Relaxed structures: ZrTi4N5

Films of ZrTi4N5 with (001) faces were cut to different thicknesses. Each has the bulk's composition, and bare surfaces. Indices refer to the conventional cell of the ordered crystal (Immm). On the cubic axes of the simpler crystal in which Ti and Zr aren't told apart, (001) is of the type {110}. The in-plane lattice was held at the bulk's, and all atoms relaxed.

The (001) surface of ZrTi4N5 (Immm), 7.6 Å film, relaxed in PBEsol (VASP):
10
Lattice="4.3021 0 0 0 3.0266 0 0 0 19.1351" pbc="T T F"
N 0 1.513 6.563
Ti 2.151 1.513 6.673
Ti 0 0 7.865
N 2.151 0 7.921
N 0 1.513 9.568
Zr 2.151 1.513 9.568
N 2.151 0 11.214
Ti 0 0 11.27
Ti 2.151 1.513 12.463
N 0 1.513 12.572

The (001) surface of ZrTi4N5 (Immm), 15.1 Å film, relaxed in PBEsol (VASP):
20
Lattice="4.3021 0 0 0 3.0266 0 0 0 26.7069" pbc="T T F"
N 0 1.513 6.553
Ti 2.151 1.513 6.65
Ti 0 0 7.862
N 2.151 0 7.912
Zr 2.151 1.513 9.543
N 0 1.513 9.585
Ti 0 0 11.149
N 2.151 0 11.175
N 0 1.513 12.597
Ti 2.151 1.513 12.65
Ti 0 0 14.057
N 2.151 0 14.11
N 0 1.513 15.531
Ti 2.151 1.513 15.558
N 2.151 0 17.122
Zr 0 0 17.164
N 0 1.513 18.795
Ti 2.151 1.513 18.845
Ti 0 0 20.057
N 2.151 0 20.154

The (001) surface of ZrTi4N5 (Immm), 22.7 Å film, relaxed in PBEsol (VASP):
30
Lattice="4.3021 0 0 0 3.0266 0 0 0 34.2787" pbc="T T F"
N 0 1.513 6.555
Ti 2.151 1.513 6.656
Ti 0 0 7.864
N 2.151 0 7.915
N 0 1.513 9.586
Zr 2.151 1.513 9.551
Ti 0 0 11.158
N 2.151 0 11.179
N 0 1.513 12.595
Ti 2.151 1.513 12.644
Ti 0 0 14.059
N 2.151 0 14.109
N 0 1.513 15.525
Ti 2.151 1.513 15.577
Zr 0 0 17.139
N 2.151 0 17.139
Ti 2.151 1.513 18.702
N 0 1.513 18.754
Ti 0 0 20.22
N 2.151 0 20.17
Ti 2.151 1.513 21.635
N 0 1.513 21.684
Ti 0 0 23.12
N 2.151 0 23.099
N 0 1.513 24.692
Zr 2.151 1.513 24.728
Ti 0 0 26.414
N 2.151 0 26.363
Ti 2.151 1.513 27.623
N 0 1.513 27.724
